Relaxed structures: SrAgAl6

In SrAgAl6, a fraction x of the Al atoms was replaced by Ga. Every composition used one cell of 8 atoms with 6 of these sites, and the atoms and the lattice relaxed.

SrAgAl6 (P4/mmm), relaxed in r2SCAN (our DFT code):
{"group": "P4/mmm", "cell": {"a": 4.434, "c": 8.43}, "sites": [["Ag", "1b", 0, 0, 0.5], ["Al", "2h", 0.5, 0.5, 0.1534], ["Al", "4i", 0, 0.5, 0.3295], ["Sr", "1a", 0, 0, 0]]}

SrAgAl6 (P4/mmm), relaxed in PBEsol (our DFT code):
{"group": "P4/mmm", "cell": {"a": 4.405, "c": 8.408}, "sites": [["Ag", "1b", 0, 0, 0.5], ["Al", "2h", 0.5, 0.5, 0.1522], ["Al", "4i", 0, 0.5, 0.3291], ["Sr", "1a", 0, 0, 0]]}

SrAgAl6 (P4/mmm), relaxed in r2SCAN+SOC (our DFT code):
{"group": "P4/mmm", "cell": {"a": 4.427, "c": 8.449}, "sites": [["Ag", "1b", 0, 0, 0.5], ["Al", "2h", 0.5, 0.5, 0.1532], ["Al", "4i", 0, 0.5, 0.3294], ["Sr", "1a", 0, 0, 0]]}

SrAgAl6 (P4/mmm), relaxed in rMS-RPBEl (VASP):
{"group": "P4/mmm", "cell": {"a": 4.48, "c": 8.421}, "sites": [["Ag", "1b", 0, 0, 0.5], ["Al", "2h", 0.5, 0.5, 0.1544], ["Al", "4i", 0, 0.5, 0.3304], ["Sr", "1a", 0, 0, 0]]}

SrAgAl6 (P4/mmm), relaxed in HSE06 (our DFT code):
{"group": "P4/mmm", "cell": {"a": 4.446, "c": 8.422}, "sites": [["Ag", "1b", 0, 0, 0.5], ["Al", "2h", 0.5, 0.5, 0.1526], ["Al", "4i", 0, 0.5, 0.3292], ["Sr", "1a", 0, 0, 0]]}

SrAgAl6 (P4/mmm), relaxed in HSE12s (our DFT code):
{"group": "P4/mmm", "cell": {"a": 4.463, "c": 8.373}, "sites": [["Ag", "1b", 0, 0, 0.5], ["Al", "2h", 0.5, 0.5, 0.1533], ["Al", "4i", 0, 0.5, 0.3293], ["Sr", "1a", 0, 0, 0]]}

SrAgAl5Ga (P4mm), relaxed in PBEsol (our DFT code):
{"group": "P4mm", "cell": {"a": 4.38, "c": 8.326}, "sites": [["Ag", "1a", 0, 0, 0.4976], ["Al", "1b", 0.5, 0.5, 0.8526], ["Al", "2c", 0, 0.5, 0.3254], ["Al", "2c", 0, 0.5, 0.6721], ["Ga", "1b", 0.5, 0.5, 0.1527], ["Sr", "1a", 0, 0, 0.0022]]}

SrAgAl5Ga (P4mm), relaxed in r2SCAN+SOC (our DFT code):
{"group": "P4mm", "cell": {"a": 4.382, "c": 8.416}, "sites": [["Ag", "1a", 0, 0, 0.4975], ["Al", "1b", 0.5, 0.5, 0.8517], ["Al", "2c", 0, 0.5, 0.3256], ["Al", "2c", 0, 0.5, 0.6721], ["Ga", "1b", 0.5, 0.5, 0.1527], ["Sr", "1a", 0, 0, 0.0026]]}

SrAgAl5Ga (P4mm), relaxed in rMS-RPBEl (VASP):
{"group": "P4mm", "cell": {"a": 4.444, "c": 8.366}, "sites": [["Ag", "1a", 0, 0, 0.4975], ["Al", "1b", 0.5, 0.5, 0.8494], ["Al", "2c", 0, 0.5, 0.3277], ["Al", "2c", 0, 0.5, 0.6712], ["Ga", "1b", 0.5, 0.5, 0.1528], ["Sr", "1a", 0, 0, 0.0026]]}

SrAgAl5Ga (P4mm), relaxed in HSE06 (our DFT code):
{"group": "P4mm", "cell": {"a": 4.403, "c": 8.414}, "sites": [["Ag", "1a", 0, 0, 0.4979], ["Al", "1b", 0.5, 0.5, 0.8517], ["Al", "2c", 0, 0.5, 0.3258], ["Al", "2c", 0, 0.5, 0.6722], ["Ga", "1b", 0.5, 0.5, 0.1521], ["Sr", "1a", 0, 0, 0.0021]]}

SrAgAl5Ga (P4mm), relaxed in HSE12s (our DFT code):
{"group": "P4mm", "cell": {"a": 4.431, "c": 8.343}, "sites": [["Ag", "1a", 0, 0, 0.498], ["Al", "1b", 0.5, 0.5, 0.8508], ["Al", "2c", 0, 0.5, 0.3265], ["Al", "2c", 0, 0.5, 0.6718], ["Ga", "1b", 0.5, 0.5, 0.153], ["Sr", "1a", 0, 0, 0.0017]]}

SrAgAl3Ga3 (P4mm), relaxed in PBEsol (our DFT code):
{"group": "P4mm", "cell": {"a": 4.469, "c": 8.003}, "sites": [["Ag", "1a", 0, 0, 0.497], ["Al", "1b", 0.5, 0.5, 0.8423], ["Al", "2c", 0, 0.5, 0.3297], ["Ga", "1b", 0.5, 0.5, 0.1542], ["Ga", "2c", 0, 0.5, 0.675], ["Sr", "1a", 0, 0, 0.9973]]}

SrAgAl3Ga3 (P4mm), relaxed in r2SCAN+SOC (our DFT code):
{"group": "P4mm", "cell": {"a": 4.497, "c": 8.033}, "sites": [["Ag", "1a", 0, 0, 0.4962], ["Al", "1b", 0.5, 0.5, 0.8412], ["Al", "2c", 0, 0.5, 0.3305], ["Ga", "1b", 0.5, 0.5, 0.1549], ["Ga", "2c", 0, 0.5, 0.6746], ["Sr", "1a", 0, 0, 0.9974]]}

SrAgAl3Ga3 (P4mm), relaxed in rMS-RPBEl (VASP):
{"group": "P4mm", "cell": {"a": 4.508, "c": 8.135}, "sites": [["Ag", "1a", 0, 0, 0.4966], ["Al", "1b", 0.5, 0.5, 0.8414], ["Al", "2c", 0, 0.5, 0.3314], ["Ga", "1b", 0.5, 0.5, 0.153], ["Ga", "2c", 0, 0.5, 0.6737], ["Sr", "1a", 0, 0, 0.9987]]}

SrAgAl3Ga3 (P4mm), relaxed in HSE06 (our DFT code):
{"group": "P4mm", "cell": {"a": 4.522, "c": 8.057}, "sites": [["Ag", "1a", 0, 0, 0.4957], ["Al", "1b", 0.5, 0.5, 0.8423], ["Al", "2c", 0, 0.5, 0.3303], ["Ga", "1b", 0.5, 0.5, 0.1554], ["Ga", "2c", 0, 0.5, 0.6739], ["Sr", "1a", 0, 0, 0.9981]]}

SrAgAl3Ga3 (P4mm), relaxed in HSE12s (our DFT code):
{"group": "P4mm", "cell": {"a": 4.529, "c": 8.059}, "sites": [["Ag", "1a", 0, 0, 0.4958], ["Al", "1b", 0.5, 0.5, 0.842], ["Al", "2c", 0, 0.5, 0.3304], ["Ga", "1b", 0.5, 0.5, 0.1557], ["Ga", "2c", 0, 0.5, 0.6738], ["Sr", "1a", 0, 0, 0.9982]]}

SrAgAlGa5 (P4mm), relaxed in PBEsol (our DFT code):
{"group": "P4mm", "cell": {"a": 4.515, "c": 7.875}, "sites": [["Ag", "1a", 0, 0, 0.501], ["Al", "1b", 0.5, 0.5, 0.1593], ["Ga", "1b", 0.5, 0.5, 0.8415], ["Ga", "2c", 0, 0.5, 0.3271], ["Ga", "2c", 0, 0.5, 0.6729], ["Sr", "1a", 0, 0, 0.9982]]}

SrAgAlGa5 (P4mm), relaxed in r2SCAN+SOC (our DFT code):
{"group": "P4mm", "cell": {"a": 4.555, "c": 7.88}, "sites": [["Ag", "1a", 0, 0, 0.501], ["Al", "1b", 0.5, 0.5, 0.1612], ["Ga", "1b", 0.5, 0.5, 0.8408], ["Ga", "2c", 0, 0.5, 0.3275], ["Ga", "2c", 0, 0.5, 0.672], ["Sr", "1a", 0, 0, 0.9979]]}

SrAgAlGa5 (P4mm), relaxed in rMS-RPBEl (VASP):
{"group": "P4mm", "cell": {"a": 4.544, "c": 8.017}, "sites": [["Ag", "1a", 0, 0, 0.5018], ["Al", "1b", 0.5, 0.5, 0.1595], ["Ga", "1b", 0.5, 0.5, 0.8406], ["Ga", "2c", 0, 0.5, 0.329], ["Ga", "2c", 0, 0.5, 0.6708], ["Sr", "1a", 0, 0, 0.9985]]}

SrAgAlGa5 (P4mm), relaxed in HSE06 (our DFT code):
{"group": "P4mm", "cell": {"a": 4.59, "c": 7.909}, "sites": [["Ag", "1a", 0, 0, 0.5006], ["Al", "1b", 0.5, 0.5, 0.1617], ["Ga", "1b", 0.5, 0.5, 0.84], ["Ga", "2c", 0, 0.5, 0.3276], ["Ga", "2c", 0, 0.5, 0.6717], ["Sr", "1a", 0, 0, 0.999]]}

SrAgAlGa5 (P4mm), relaxed in HSE12s (our DFT code):
{"group": "P4mm", "cell": {"a": 4.595, "c": 7.917}, "sites": [["Ag", "1a", 0, 0, 0.5006], ["Al", "1b", 0.5, 0.5, 0.1618], ["Ga", "1b", 0.5, 0.5, 0.8399], ["Ga", "2c", 0, 0.5, 0.3276], ["Ga", "2c", 0, 0.5, 0.6717], ["Sr", "1a", 0, 0, 0.9991]]}

SrAgGa6 (P4/mmm), relaxed in PBEsol (our DFT code):
{"group": "P4/mmm", "cell": {"a": 4.499, "c": 7.857}, "sites": [["Ag", "1b", 0, 0, 0.5], ["Ga", "2h", 0.5, 0.5, 0.1569], ["Ga", "4i", 0, 0.5, 0.3261], ["Sr", "1a", 0, 0, 0]]}

SrAgGa6 (P4/mmm), relaxed in r2SCAN+SOC (our DFT code):
{"group": "P4/mmm", "cell": {"a": 4.537, "c": 7.864}, "sites": [["Ag", "1b", 0, 0, 0.5], ["Ga", "2h", 0.5, 0.5, 0.1582], ["Ga", "4i", 0, 0.5, 0.3268], ["Sr", "1a", 0, 0, 0]]}

SrAgGa6 (P4/mmm), relaxed in rMS-RPBEl (VASP):
{"group": "P4/mmm", "cell": {"a": 4.518, "c": 8.013}, "sites": [["Ag", "1b", 0, 0, 0.5], ["Ga", "2h", 0.5, 0.5, 0.1579], ["Ga", "4i", 0, 0.5, 0.3291], ["Sr", "1a", 0, 0, 0]]}

SrAgGa6 (P4/mmm), relaxed in HSE06 (our DFT code):
{"group": "P4/mmm", "cell": {"a": 4.572, "c": 7.9}, "sites": [["Ag", "1b", 0, 0, 0.5], ["Ga", "2h", 0.5, 0.5, 0.1588], ["Ga", "4i", 0, 0.5, 0.3272], ["Sr", "1a", 0, 0, 0]]}

SrAgGa6 (P4/mmm), relaxed in HSE12s (our DFT code):
{"group": "P4/mmm", "cell": {"a": 4.579, "c": 7.905}, "sites": [["Ag", "1b", 0, 0, 0.5], ["Ga", "2h", 0.5, 0.5, 0.1591], ["Ga", "4i", 0, 0.5, 0.3273], ["Sr", "1a", 0, 0, 0]]}
